Pd4TeS (P-6m2)

This crystal was built from Pt2Te (P63/mmc) by replacing Pt by Pd, then making a 1 + 1 superlattice of Te and S (0001) planes.

How was it computed?
The DFT code relaxed the cell in r2SCAN, with the DFT code's soft PAW datasets, plane waves to 500 eV, Gaussian smearing of 0.1 eV. A copy was also relaxed with the hybrid HSE06 and PBEsol.

Computing times, on virtual CPUs of a shared AMD EPYC server
Method | k-points | One run
r2SCAN | 12×12×5 | 68 s on 1 CPU
PBEsol | 12×12×5 | 40 s on 1 CPU
r2SCAN+rVV10 | 12×12×5 | 46 s on 1 CPU
HSE06 | 11×11×5 | 86 s on 8 CPUs
One run is the wall time to compute the 6-atom cell from scratch, at fixed geometry with those k-points, plus any analysis of its bands, orbitals and charges, which differs between methods.

A machine-learned potential finds that this structure, once disturbed, distorts and gains at least 83 meV per atom. The formation energy's elemental references include the S8 molecule. HSE06 tends to make a metal's bands too wide and its moments too large, so a GGA is often nearer to measurement. The density of states is a broadened average over interpolated bands, and can be 20% or more from the value at the Fermi level itself. The k-mesh alone can make changes of about 3% in the density of states, so its trend here is hardly resolved.

Where are the atoms?
The crystal is hexagonal (P-6m2). Its primitive cell in extended XYZ format, in Å:
6
Lattice="3.7094 0 0 -1.8547 3.2124 0 0 0 8.9732" pbc="T T T"
S 0 0 2.243
Te 0 0 6.73
Pd 1.855 1.071 0.897
Pd 0 2.142 8.29
Pd 0 2.142 5.169
Pd 1.855 1.071 3.59

What does the calculation predict?
Property | r2SCAN | HSE06 | PBEsol
Formation energy (eV/atom) | −0.172 | −0.256 | −0.159
Volume per atom (Å³) | 17.82 | 17.56 | 17.27
Bulk modulus (GPa) | 129 | 129 | 140
Density of states within 0.4 eV of E_F (states/eV per atom) | 0.54 | 0.44 | 0.56
Shear modulus (GPa) | 19 | 19 | 22
Debye temperature from elasticity (K) | 190 | 185 | 201

It has no band gap in r2SCAN. It has none in HSE06 either.

What is known of its stability?
At 0 K, PBEsol finds no imaginary vibration at the zone centre, though the machine-learned potential PET-MAD-S 1.6 finds it unstable, with imaginary vibration in a supercell of 24 atoms (down to 38i cm⁻¹).